Relaxed structures: Ir6NiRu

Biaxial strain was applied to Ir6NiRu in the (001) plane. Positive strain is tensile. Indices refer to the conventional cell of the ordered crystal (Cmmm). On the tetragonal axes of the simpler crystal in which Ru and Ni aren't told apart, (001) is of the type {110}. The atoms and the rest of the lattice relaxed, so that the only stress is the imposed one.

Ir6NiRu (Cmmm), -1.2% biaxial strain in the (001) plane, relaxed in r2SCAN (VASP):
{"group": "Cmmm", "cell": {"a": 5.324, "b": 7.524, "c": 5.423}, "sites": [["Ir", "2b", 0, 0.5, 0], ["Ir", "2d", 0, 0, 0.5], ["Ir", "8m", 0.25, 0.25, 0.2513], ["Ni", "2c", 0, 0.5, 0.5], ["Ru", "2a", 0, 0, 0]]}

Ir6NiRu (Cmmm), -1.2% biaxial strain in the (001) plane, relaxed in PBEsol (VASP):
{"group": "Cmmm", "cell": {"a": 5.298, "b": 7.485, "c": 5.395}, "sites": [["Ir", "2b", 0, 0.5, 0], ["Ir", "2d", 0, 0, 0.5], ["Ir", "8m", 0.25, 0.25, 0.2512], ["Ni", "2c", 0, 0.5, 0.5], ["Ru", "2a", 0, 0, 0]]}

Ir6NiRu (Cmmm), +1.2% biaxial strain in the (001) plane, relaxed in r2SCAN (VASP):
{"group": "Cmmm", "cell": {"a": 5.453, "b": 7.707, "c": 5.343}, "sites": [["Ir", "2b", 0, 0.5, 0], ["Ir", "2d", 0, 0, 0.5], ["Ir", "8m", 0.25, 0.25, 0.2511], ["Ni", "2c", 0, 0.5, 0.5], ["Ru", "2a", 0, 0, 0]]}

Ir6NiRu (Cmmm), +1.2% biaxial strain in the (001) plane, relaxed in PBEsol (VASP):
{"group": "Cmmm", "cell": {"a": 5.427, "b": 7.667, "c": 5.316}, "sites": [["Ir", "2b", 0, 0.5, 0], ["Ir", "2d", 0, 0, 0.5], ["Ir", "8m", 0.25, 0.25, 0.251], ["Ni", "2c", 0, 0.5, 0.5], ["Ru", "2a", 0, 0, 0]]}

Ir6NiRu (Cmmm), +2.4% biaxial strain in the (001) plane, relaxed in r2SCAN (VASP):
{"group": "Cmmm", "cell": {"a": 5.518, "b": 7.798, "c": 5.309}, "sites": [["Ir", "2b", 0, 0.5, 0], ["Ir", "2d", 0, 0, 0.5], ["Ir", "8m", 0.25, 0.25, 0.2512], ["Ni", "2c", 0, 0.5, 0.5], ["Ru", "2a", 0, 0, 0]]}

Ir6NiRu (Cmmm), +2.4% biaxial strain in the (001) plane, relaxed in PBEsol (VASP):
{"group": "Cmmm", "cell": {"a": 5.491, "b": 7.758, "c": 5.283}, "sites": [["Ir", "2b", 0, 0.5, 0], ["Ir", "2d", 0, 0, 0.5], ["Ir", "8m", 0.25, 0.25, 0.2511], ["Ni", "2c", 0, 0.5, 0.5], ["Ru", "2a", 0, 0, 0]]}

Ir6NiRu (Cmmm), +2.4% biaxial strain in the (001) plane, other dimensions held, relaxed in r2SCAN (VASP):
{"group": "Cmmm", "cell": {"a": 5.518, "b": 7.798, "c": 5.38}, "sites": [["Ir", "2b", 0, 0.5, 0], ["Ir", "2d", 0, 0, 0.5], ["Ir", "8m", 0.25, 0.25, 0.2509], ["Ni", "2c", 0, 0.5, 0.5], ["Ru", "2a", 0, 0, 0]]}

Ir6NiRu (Cmmm), +2.4% biaxial strain in the (001) plane, other dimensions held, relaxed in PBEsol (VASP):
{"group": "Cmmm", "cell": {"a": 5.491, "b": 7.758, "c": 5.353}, "sites": [["Ir", "2b", 0, 0.5, 0], ["Ir", "2d", 0, 0, 0.5], ["Ir", "8m", 0.25, 0.25, 0.2508], ["Ni", "2c", 0, 0.5, 0.5], ["Ru", "2a", 0, 0, 0]]}
